Relaxed structures: Mo4Se3Te5

Biaxial strain was applied to Mo4Se3Te5 in the (001) plane. Positive strain is tensile. Indices refer to the conventional cell of the ordered crystal (Pm). On the hexagonal axes of the simpler crystal in which Se and Te aren't told apart, (001) is of the type {0001}. The atoms and the rest of the lattice relaxed, so that the only stress is the imposed one.

Mo4Se3Te5 (Pm), relaxed in rev-vdW-DF2 (VASP):
{"group": "Pm", "cell": {"a": 5.967, "b": 3.447, "c": 13.7, "beta": 90.03}, "sites": [["Mo", "1a", 0.3341, 0, 0.241], ["Mo", "1a", 0.6721, 0, 0.7499], ["Mo", "1b", 0.1602, 0.5, 0.7502], ["Mo", "1b", 0.8334, 0.5, 0.2403], ["Se", "1a", 0.6664, 0, 0.1228], ["Se", "1b", 0.1675, 0.5, 0.123], ["Se", "1b", 0.8324, 0.5, 0.6314], ["Te", "1a", 0.3332, 0, 0.6165], ["Te", "1a", 0.3341, 0, 0.8837], ["Te", "1a", 0.6686, 0, 0.3769], ["Te", "1b", 0.166, 0.5, 0.3765], ["Te", "1b", 0.832, 0.5, 0.8878]]}

Mo4Se3Te5 (Pm), -1% biaxial strain in the (001) plane, relaxed in rev-vdW-DF2 (VASP):
{"group": "Pm", "cell": {"a": 5.907, "b": 3.412, "c": 13.772, "beta": 90.04}, "sites": [["Mo", "1a", 0.3341, 0, 0.2409], ["Mo", "1a", 0.6717, 0, 0.7499], ["Mo", "1b", 0.1606, 0.5, 0.7502], ["Mo", "1b", 0.8334, 0.5, 0.2402], ["Se", "1a", 0.6663, 0, 0.1226], ["Se", "1b", 0.1674, 0.5, 0.1227], ["Se", "1b", 0.8324, 0.5, 0.6312], ["Te", "1a", 0.3332, 0, 0.6162], ["Te", "1a", 0.3341, 0, 0.8842], ["Te", "1a", 0.6685, 0, 0.3772], ["Te", "1b", 0.166, 0.5, 0.3767], ["Te", "1b", 0.8321, 0.5, 0.888]]}

Mo4Se3Te5 (Pm), -2% biaxial strain in the (001) plane, relaxed in rev-vdW-DF2 (VASP):
{"group": "Pm", "cell": {"a": 5.848, "b": 3.378, "c": 13.846, "beta": 90.04}, "sites": [["Mo", "1a", 0.334, 0, 0.2408], ["Mo", "1a", 0.6714, 0, 0.75], ["Mo", "1b", 0.1611, 0.5, 0.7502], ["Mo", "1b", 0.8333, 0.5, 0.2402], ["Se", "1a", 0.6663, 0, 0.1223], ["Se", "1b", 0.1673, 0.5, 0.1224], ["Se", "1b", 0.8325, 0.5, 0.631], ["Te", "1a", 0.3333, 0, 0.6159], ["Te", "1a", 0.3341, 0, 0.8847], ["Te", "1a", 0.6684, 0, 0.3774], ["Te", "1b", 0.166, 0.5, 0.377], ["Te", "1b", 0.8323, 0.5, 0.8882]]}

Mo4Se3Te5 (Pm), -3% biaxial strain in the (001) plane, relaxed in rev-vdW-DF2 (VASP):
{"group": "Pm", "cell": {"a": 5.788, "b": 3.343, "c": 13.92, "beta": 90.02}, "sites": [["Mo", "1a", 0.334, 0, 0.2407], ["Mo", "1a", 0.6709, 0, 0.75], ["Mo", "1b", 0.1616, 0.5, 0.7504], ["Mo", "1b", 0.8332, 0.5, 0.2401], ["Se", "1a", 0.6664, 0, 0.1219], ["Se", "1b", 0.1673, 0.5, 0.1221], ["Se", "1b", 0.8327, 0.5, 0.6309], ["Te", "1a", 0.3334, 0, 0.6155], ["Te", "1a", 0.334, 0, 0.8852], ["Te", "1a", 0.6682, 0, 0.3776], ["Te", "1b", 0.1659, 0.5, 0.3771], ["Te", "1b", 0.8322, 0.5, 0.8884]]}

Mo4Se3Te5 (Pm), -3% biaxial strain in the (001) plane, other dimensions held, relaxed in rev-vdW-DF2 (VASP):
{"group": "Pm", "cell": {"a": 5.788, "b": 3.343, "c": 13.7, "beta": 90.04}, "sites": [["Mo", "1a", 0.3342, 0, 0.2409], ["Mo", "1a", 0.6712, 0, 0.7498], ["Mo", "1b", 0.1613, 0.5, 0.7502], ["Mo", "1b", 0.8332, 0.5, 0.2401], ["Se", "1a", 0.6663, 0, 0.1203], ["Se", "1b", 0.1674, 0.5, 0.1205], ["Se", "1b", 0.8326, 0.5, 0.6288], ["Te", "1a", 0.3332, 0, 0.6137], ["Te", "1a", 0.3341, 0, 0.8869], ["Te", "1a", 0.6686, 0, 0.3797], ["Te", "1b", 0.1658, 0.5, 0.3791], ["Te", "1b", 0.8322, 0.5, 0.8902]]}
